Computed properties of Sr3WSe6 (C2/m)

Sr3WSe6 was modelled from Sr3WO6 (C2/m) by replacing O by Se.

VASP relaxed the cell in r2SCAN, with PBE PAW potentials (Se, Sr_sv, W_sv), a 520 eV cutoff, Gaussian smearing of 0.1 eV. That geometry also served for the hybrid HSE06 (VASP). A copy was also relaxed with PBEsol (VASP).

Computing times, on virtual CPUs of a shared Intel Xeon server
Method | k-points | One run
r2SCAN (VASP) | 5×5×5 | 3.4 min on 4 CPUs
PBEsol (VASP) | 5×5×5 | 3.1 min on 2 CPUs
LAK (VASP) | 5×5×5 | 5.7 min on 4 CPUs
HSE06 (VASP) | 3×3×3 | 8.8 min on 16 CPUs
One run is the wall time to compute the 10-atom cell from scratch, at fixed geometry with those k-points, plus any analysis of its bands, orbitals and charges, which differs between methods. Semilocal runs correct the energies, forces and stresses of HSE06 (VASP) for a coarse k-mesh, and a single run's time leaves them out.

A machine-learned potential finds that this structure, once disturbed, distorts and gains at least 53 meV per atom. Spin-orbit coupling is left out of the properties listed below, though the crystal holds W. Optical values are for the mean permittivity over polarisations, from direct transitions, broadened by 0.1 eV or more, and lack excitons, local fields and phonons. They have a k-mesh of their own (8×8×8), which can leave them a few per cent off. The onset of absorption is not the band gap. In tests on known crystals, it was typically 23% too low in PBEsol and 8% too low in r2SCAN. The HSE06 k-mesh is coarse, which can put its gap about 0.05 eV off.

Property | r2SCAN | HSE06 | PBEsol
Band gap (eV) | 0.17 | 0.47 | 0.00
Formation energy (eV/atom) | −1.316 | n/a | −1.102
Volume per atom (Å³) | 29.34 | n/a | 28.07
Onset of strong absorption (10 per μm), in eV | 0.64 | n/a | n/a
Reflectance at 589 nm (%) | 22.3 | n/a | 21.1

At 0 K, the machine-learned potential PET-MAD-S 1.6 finds it unstable, with imaginary vibration at the zone centre (down to 76i cm⁻¹).

The crystal is monoclinic (C2/m). Its primitive cell in JSON:
{"lattice_angstrom": [[5.013, 3.671, -3.6908], [5.013, 3.671, 3.6908], [0.5217, -7.5478, 0.0]], "species": ["Se", "Se", "Se", "Se", "Se", "Se", "Sr", "Sr", "Sr", "W"], "fractional": [[0.2816, 0.2816, 0.1656], [0.7184, 0.7184, 0.8344], [0.8092, 0.3312, 0.3461], [0.1908, 0.6688, 0.6539], [0.6688, 0.1908, 0.6539], [0.3312, 0.8092, 0.3461], [0.0, 0.0, 0.0], [0.2415, 0.2415, 0.7183], [0.7585, 0.7585, 0.2817], [0.5, 0.5, 0.5]]}